Crystal record: Tl2TaNbO6 (P4/mmm)

The starting structure is that of KTaO3 (Pm-3m), with K replaced by Tl and half of the Ta replaced by Nb in one ordered arrangement.

PBEsol: plane-wave DFT (VASP), gave the structure
MACE-MPA-0+D3(BJ): machine-learned potential, relaxed for itself
r2SCAN: meta-GGA DFT (VASP), at the PBEsol geometry

Computing times, on virtual CPUs of a shared server
Method | k-points | One run
PBEsol (VASP) | 6×6×3 | 81 s on 1 CPU
r2SCAN (VASP) | 6×6×3 | 3.9 min on 1 CPU
HSE06 (VASP) | 3×3×2 | 5.9 min on 2 CPUs
MACE-MPA-0+D3(BJ) | n/a | under 1 s on 1 CPU
One run is the wall time to compute the 10-atom cell from scratch, at fixed geometry with those k-points, plus any analysis of its bands, orbitals and charges, which differs between methods.

A machine-learned potential finds that this structure, once disturbed, distorts and gains at least 10 meV per atom. Spin-orbit coupling is left out of the properties listed below, though the crystal holds Tl.

The crystal is tetragonal (P4/mmm). Its primitive cell in fractional coordinates:
a, b, c = 4.035, 4.035, 8.071 Å; α, β, γ = 90°, 90°, 90°
O 0.5 0 0
O 0 0.5 0
O 0 0 0.2498
O 0.5 0 0.5
O 0 0.5 0.5
O 0 0 0.7502
Nb 0 0 0
Ta 0 0 0.5
Tl 0.5 0.5 0.2485
Tl 0.5 0.5 0.7515

At 0 K, PBEsol finds it unstable, with imaginary vibration at the zone centre (down to 236i cm⁻¹).

Property | Method and value
Band gap (eV) | PBEsol gives 0.04, r2SCAN gives 0.27
Formation energy (eV/atom) | PBEsol gives −2.195, MACE-MPA-0+D3(BJ) gives −2.261
Volume per atom (Å³) | PBEsol gives 13.14, MACE-MPA-0+D3(BJ) gives 13.55
Bulk modulus (GPa) | PBEsol gives 198, MACE-MPA-0+D3(BJ) gives 205
Shear modulus (GPa) | PBEsol gives 105, MACE-MPA-0+D3(BJ) gives 88

The PBEsol gap is so narrow that the bands may be crossed or inverted. The hybrid PBE0@PBE in the program GPAW has no result, as it needs a gap in the underlying bands, and they have none.